Relaxed structures: LaSn2

Films of LaSn2 with (100) faces were cut to different thicknesses. Each has the bulk's composition, and bare surfaces. The in-plane lattice was held at the bulk's, and all atoms relaxed.

LaSn2 (Cmmm), relaxed in PBEsol (Quantum ESPRESSO):
{"group": "Cmmm", "cell": {"a": 4.539, "b": 15.62, "c": 4.703}, "sites": [["La", "4i", 0, 0.1469, 0], ["Sn", "2b", 0, 0.5, 0], ["Sn", "2d", 0, 0, 0.5], ["Sn", "4j", 0, 0.3197, 0.5]]}

The (100) surface of LaSn2 (Cmmm), 4.5 Å film, relaxed in PBEsol (Quantum ESPRESSO):
12
Lattice="15.6143 0 0 0 4.7039 0 0 0 15.2639" pbc="T T F"
Sn 0 0 5.969
Sn 2.91 2.352 6.529
Sn 12.705 2.352 6.529
La 5.473 0 6.598
La 10.141 0 6.598
Sn 7.807 2.352 7.334
Sn 0 2.352 7.93
La 2.334 0 8.665
La 13.281 0 8.665
Sn 4.898 2.352 8.735
Sn 10.717 2.352 8.735
Sn 7.807 0 9.295

The (100) surface of LaSn2 (Cmmm), 6.8 Å film, relaxed in PBEsol (Quantum ESPRESSO):
18
Lattice="15.6143 0 0 0 4.7039 0 0 0 17.5279" pbc="T T F"
Sn 0 0 6.318
Sn 2.521 2.352 6.444
Sn 13.093 2.352 6.444
La 5.437 0 6.602
La 10.178 0 6.602
Sn 7.807 2.352 6.581
La 2.246 0 8.764
Sn 7.807 0 8.764
La 13.368 0 8.764
Sn 0 2.352 8.764
Sn 4.689 2.352 8.764
Sn 10.925 2.352 8.764
La 5.437 0 10.926
La 10.178 0 10.926
Sn 7.807 2.352 10.947
Sn 2.521 2.352 11.083
Sn 13.093 2.352 11.083
Sn 0 0 11.21

The (100) surface of LaSn2 (Cmmm), 9.1 Å film, relaxed in PBEsol (Quantum ESPRESSO):
24
Lattice="15.6143 0 0 0 4.7039 0 0 0 19.7919" pbc="T T F"
Sn 0 0 6.124
Sn 7.807 2.352 6.395
La 5.244 0 6.455
La 10.371 0 6.455
Sn 2.609 2.352 6.494
Sn 13.005 2.352 6.494
Sn 0 2.352 8.196
Sn 7.807 0 8.328
Sn 4.674 2.352 8.633
Sn 10.94 2.352 8.633
La 2.149 0 9.046
La 13.465 0 9.046
La 5.658 0 10.746
La 9.956 0 10.746
Sn 3.133 2.352 11.159
Sn 12.481 2.352 11.159
Sn 0 0 11.464
Sn 7.807 2.352 11.596
La 2.564 0 13.337
La 13.051 0 13.337
Sn 5.198 2.352 13.297
Sn 10.416 2.352 13.297
Sn 0 2.352 13.396
Sn 7.807 0 13.668
